Relaxed structures: NiS

The crystal structure of NiS was changed from P-3m1 to R3m, P63/mmc, P63mc or rocksalt. The composition was held, and the atoms and the lattice relaxed within each structure's symmetry.

NiS (R3m), relaxed in PBE:
{"group": "R3m", "cell": {"a": 9.575, "c": 3.142}, "sites": [["Ni", "9b", 0.1761, 0.0881, 0.484], ["S", "9b", 0.1091, 0.5546, 0.6745]]}

NiS (Fm-3m), relaxed in PBE:
{"group": "Fm-3m", "cell": {"a": 4.732}, "sites": [["Ni", "4a", 0, 0, 0], ["S", "4b", 0, 0, 0.5]]}
